Relaxed structures: HfSnS4

In a sheet of HfSnS4, every Hf atom was replaced by Ti, Zr or Mo. Each began in the structure of HfSnS4, and the atoms and the in-plane lattice relaxed within its symmetry.

A sheet of TiSnS4, held on the lattice of HfSnS4, relaxed in PBEsol (VASP):
6
Lattice="6.3362 0 0 0 3.6087 0 0 0 15.9433" pbc="T T F"
S 2.232 0 6.605
S 5.215 1.804 6.564
Sn 0 0 7.972
Ti 3.168 1.804 7.972
S 4.104 0 9.339
S 1.121 1.804 9.38
